Trigonal CdHfF6 from first principles

CdHfF6 was modelled from CoHfF6 (R-3) by replacing Co by Cd.

We optimised the atoms and lattice with plane-wave PBEsol in Quantum ESPRESSO, keeping the symmetry. We then ran the hybrid HSE06 (VASP) on the result. For comparison we relaxed it with the machine-learned potential PET-OMat-S and r2SCAN (VASP).

Computing times, on virtual CPUs of a shared AMD EPYC server
Method | k-points | One run
PBEsol (Quantum ESPRESSO) | 9×9×9 | 2.9 min on 8 CPUs
r2SCAN (VASP) | 9×9×9 | not given
OFR2 (VASP) | 9×9×9 | not given
HSE06 (VASP) | 5×5×5 | not given
HSE06+BSE (VASP) | 4×4×4 | not given
PET-OMat-S | n/a | under 1 s on 1 CPU
One run is the wall time to compute the 8-atom cell from scratch, at fixed geometry with those k-points, plus any analysis of its bands, orbitals and charges, which differs between methods. The time of a method with +BSE in its name includes its semilocal bands and screening, but not the run whose gap it borrows.

data_CdHfF6
_symmetry_space_group_name_H-M 'R-3'
_symmetry_Int_Tables_number 148
_cell_length_a 5.942
_cell_length_b 5.942
_cell_length_c 14.6
_cell_angle_alpha 90
_cell_angle_beta 90
_cell_angle_gamma 120
loop_
_atom_site_label
_atom_site_fract_x
_atom_site_fract_y
_atom_site_fract_z
F1 0.1972 0.3515 0.0879
Cd1 0 0 0
Hf1 0 0 0.5

Hf has 6 F at 1.99 Å; Cd has 6 F at 2.22 Å.

Property | Method and value
Band gap (eV) | PBEsol gives 5.81, HSE06 gives 8.07, r2SCAN gives 6.68
Formation energy (eV/atom) | PBEsol gives −3.201, r2SCAN gives −3.508
Volume per atom (Å³) | PBEsol gives 18.60, PET-OMat-S gives 19.16, r2SCAN gives 18.61
Harmonic-mean electron mass (m_e) | r2SCAN gives 0.635

In PBEsol the gap is indirect; the valence edge is mainly F p and Cd d. Excitons were added by the Bethe-Salpeter equation (HSE06+BSE, in VASP), on PBEsol bands moved rigidly to the gap of HSE06. In tests, such excitons' binding energies lay up to 35% above those of published calculations. The ions are held still. In a polar crystal their screening weakens the real binding, at times severalfold if it is well under 1 eV. The equation's k-mesh and limited bands can put its refractive index 5% off, or 10% near the absorption edge. HSE06's gap is often 1 to 3 eV too narrow in a wide-gap crystal, and about 1 eV in a thin film, which puts the excitons too low by as much, and an index up to 15% too high. In HSE06+BSE, the lowest direct exciton's binding energy is 2.32 eV, the lowest bright exciton's energy is 6.76 eV and the mean refractive index at 589 nm is 1.51. The binding energy counts from the smallest direct gap, and that exciton is dark or weak.

At 0 K, PET-OMat-S finds a vibration that is very soft or unstable.